Orthorhombic B3PN2 from first principles

This crystal was modelled from BN (P63/mmc) by replacing 33.3% of the N by P in an ordered pattern.

We optimised the atoms and lattice with plane-wave r2SCAN+rVV10 in our DFT code, keeping the symmetry. We then ran the hybrid HSE06 (VASP) on the result. For comparison we relaxed it with rVV10 (our DFT code).

Computing times, on virtual CPUs of a shared AMD EPYC server
Method | k-points | One run
r2SCAN+rVV10 (our DFT code) | 7×7×4 | 32 s on 1 CPU
r2SCAN+rVV10 (VASP) | 7×7×4 | not given
rVV10 (our DFT code) | 7×7×4 | 22 s on 1 CPU
r2SCAN (our DFT code) | 7×7×4 | 19 s on 1 CPU
r2SCAN50 (VASP) | 4×4×2 | not given
HSE06 (VASP) | 4×4×2 | not given
RPA@r2SCAN (VASP) | n/a | not given
One run is the wall time to compute the 12-atom cell from scratch, at fixed geometry with those k-points, plus any analysis of its bands, orbitals and charges, which differs between methods. The RPA's time for a cell covers about twenty starts of its program, on the primitive cell and several k-meshes, which count as one run.

An atom moved by 0.9 Å as the cell relaxed, so its bonds may not be those that it was built with. A machine-learned potential finds that this structure, once disturbed, distorts and gains at least 31 meV per atom. The formation energy's elemental references include orthorhombic P.

data_B3PN2
_symmetry_space_group_name_H-M 'Cmcm'
_symmetry_Int_Tables_number 63
_cell_length_a 8.234
_cell_length_b 4.746
_cell_length_c 6.896
_cell_angle_alpha 90
_cell_angle_beta 90
_cell_angle_gamma 90
loop_
_atom_site_label
_atom_site_fract_x
_atom_site_fract_y
_atom_site_fract_z
B1 0.1915 0.0083 0.75
B2 0 0.5664 0.25
N1 0.333 0.183 0.25
P1 0 0.1835 0.25

At 0 K, r2SCAN+rVV10 finds it unstable, with imaginary vibration at the zone centre (down to 105i cm⁻¹). The RPA's numerical error is about 5 meV per atom in a crystal with a clear gap and 15 in one without, or at times three times that, so it doesn't resolve smaller differences. In RPA@r2SCAN (VASP), at the r2SCAN+rVV10 geometry, this crystal's formation energy from the elements is −0.612 eV/atom.

Band gap (eV): r2SCAN+rVV10 gives 1.08, HSE06 gives 1.51, rVV10 gives 0.84
Formation energy (eV/atom): r2SCAN+rVV10 gives −0.673, rVV10 gives −0.638
Volume per atom (Å³): r2SCAN+rVV10 gives 11.23, rVV10 gives 11.51
Harmonic-mean electron mass (m_e): r2SCAN+rVV10 gives 0.604, rVV10 gives 0.569

In r2SCAN+rVV10 the gap is direct in this ordered cell; the valence edge is mainly P p; the conduction edge is mainly B p. r2SCAN50 typically makes a semiconductor's gap 2.2 eV too wide. The hybrid r2SCAN50 in the program VASP disagrees on the band gap, giving 3.73 eV. The cohesive energies that follow leave out zero-point motion and spin-orbit coupling. Auxiliary-field quantum Monte Carlo (AFQMC, in our DFT code with VASP) gives a cohesive energy of 5.86 ± 0.06 eV/atom at the r2SCAN+rVV10 geometry, while PBEsol gives 6.40, r2SCAN gives 5.90, Hartree-Fock gives 3.98 and the RPA on Hartree-Fock's orbitals gives 5.50.